Relaxed structures: Ti5TaN6

One point defect at a time was put into Ti5TaN6: Ti vacancy (site 2 of 3); He interstitial. The perfect cell has 36 atoms. Its lattice was held, and the atoms relaxed.

A neutral Ti vacancy (site 2 of 3) in Ti5TaN6 (C2/m), 36-atom cell, relaxed in r2SCAN:
35
Lattice="0.8642 -4.5251 4.9245 0.8642 4.5251 4.9245 -6.9666 0 4.9152" pbc="T T T"
Ti -0.873 -1.507 2.461
Ti -0.873 1.443 2.461
Ta -3.486 -0.066 2.562
N 0.014 -3.021 3.696
N -2.587 -1.525 3.732
N 0.003 0.004 3.704
Ti -1.799 -2.952 4.927
Ti 0.844 -1.538 4.863
Ti -1.808 -0.036 4.926
Ti -4.356 1.449 4.918
Ti -1.726 2.987 4.983
N -0.895 1.504 6.149
N -0.865 -1.516 6.167
N -3.447 0.059 6.19
Ti -2.685 -1.51 7.308
Ta -5.227 -0.066 7.275
Ta -0.009 0.041 7.385
Ti -2.624 1.58 7.478
Ti -5.164 3.015 7.453
N -4.402 -4.466 8.572
N -1.742 -2.986 8.619
N -4.347 -1.512 8.62
N 0.847 -1.516 8.604
N -1.759 -0.012 8.628
N -4.385 1.458 8.568
Ti -3.492 0.1 9.843
Ti -6.05 1.573 9.834
Ti -6.04 4.489 9.835
N -5.261 3 11.029
N -5.242 -2.986 11.066
N -2.637 -1.512 11.065
N -5.226 -0.012 11.058
N -0.021 0.004 11.067
N -2.599 1.458 11.117
Ti -4.36 1.58 12.207

A neutral Ti vacancy (site 2 of 3) in Ti5TaN6 (C2/m), 36-atom cell, relaxed in PBEsol:
35
Lattice="0.8583 -4.496 4.8931 0.8583 4.496 4.8931 -6.9224 0 4.8845" pbc="T T T"
Ti -0.868 -1.498 2.445
Ti -0.868 1.447 2.445
Ta -3.461 -0.059 2.534
N 0.015 -2.995 3.675
N -2.577 -1.516 3.713
N -0.003 0.002 3.682
N -0.012 2.985 3.662
Ti 0.843 -1.524 4.844
Ti -1.78 -2.94 4.895
Ti -1.785 -0.033 4.895
Ti -4.329 1.448 4.887
Ti -1.72 2.971 4.939
N -3.449 -3.034 6.144
N -0.865 -1.511 6.121
N -3.426 0.051 6.142
N -0.891 1.501 6.109
Ta -5.197 -0.059 7.241
Ti -2.661 -1.5 7.269
Ta -0.009 0.031 7.338
Ti -2.604 1.561 7.423
Ti -5.139 2.996 7.399
N -4.373 -4.445 8.526
N -4.35 1.462 8.524
N -1.731 -2.967 8.568
N -4.319 -1.507 8.566
N -1.754 -0.011 8.576
Ti -3.471 0.09 9.781
Ti -6.019 1.555 9.773
Ti -6.014 4.463 9.773
N -5.21 -2.967 10.993
N -2.622 -1.507 10.995
N -5.187 -0.011 10.985
N -0.015 0.002 10.995
N -5.222 2.98 10.955
Ti -4.337 1.561 12.138

A neutral He interstitial in Ti5TaN6 (C2/m), 36-atom cell, relaxed in r2SCAN:
37
Lattice="0.8642 -4.5251 4.9245 0.8642 4.5251 4.9245 -6.9666 0 4.9152" pbc="T T T"
Ti -0.011 0 0.1
N -5.064 0 3.717
N -0.029 0 3.652
Ti -1.752 -2.97 4.898
Ti 0.848 -1.512 4.854
Ti -1.745 0 4.883
Ti 0.848 1.512 4.854
Ti -1.752 2.97 4.898
N -0.889 -1.538 6.092
N -3.47 0 6.092
N -0.889 1.538 6.092
Ti -0.008 -3.034 7.332
Ti -5.2 -2.897 7.258
Ti -2.628 -1.508 7.324
Ta -5.237 0 7.32
Ta -0.128 0 7.282
Ti -2.628 1.508 7.324
Ti -5.2 2.897 7.258
Ti -0.008 3.034 7.332
N -1.747 -3.005 8.565
N 0.807 -1.555 8.576
N -4.357 -1.527 8.571
N -1.765 0 8.594
N -4.357 1.527 8.571
N 0.807 1.555 8.576
N -1.747 3.005 8.565
Ti -3.471 -2.99 9.825
Ti -3.497 0 9.778
Ti -3.471 2.99 9.825
N -5.246 0 10.944
N -5.252 -2.997 10.997
N -2.632 -1.506 11.019
N -0.012 0 11
N -2.632 1.506 11.019
N -5.252 2.997 10.997
Ta -1.742 0 12.238
He -5.091 0 12.914

A neutral He interstitial in Ti5TaN6 (C2/m), 36-atom cell, relaxed in PBEsol:
37
Lattice="0.8583 -4.496 4.8931 0.8583 4.496 4.8931 -6.9224 0 4.8845" pbc="T T T"
Ti -0.007 0 0.089
N -0.032 0 3.629
N -5.044 0 3.697
Ti 0.84 -1.502 4.823
Ti -1.735 0 4.848
Ti 0.84 1.502 4.823
Ti -1.745 -2.96 4.864
Ti -1.745 2.96 4.864
N -0.888 -1.53 6.05
N -3.445 0 6.05
N -0.888 1.53 6.05
Ti -5.167 -2.888 7.216
Ta -0.117 0 7.239
Ti -5.167 2.888 7.216
Ti -0.012 -3.016 7.284
Ti -2.612 -1.496 7.278
Ta -5.201 0 7.279
Ti -2.612 1.496 7.278
Ti -0.012 3.016 7.284
N -1.734 -2.982 8.514
N -4.327 -1.521 8.52
N 0.805 -1.546 8.523
N -1.76 0 8.538
N -4.327 1.521 8.52
N 0.805 1.546 8.523
N -1.734 2.982 8.514
Ti -3.477 0 9.719
Ti -3.448 -2.973 9.761
Ti -3.448 2.973 9.761
N -5.219 -2.977 10.928
N -2.616 -1.5 10.948
N -5.21 0 10.876
N -0.007 0 10.926
N -2.616 1.5 10.948
N -5.219 2.977 10.928
Ta -1.728 0 12.161
He -5.063 0 12.832
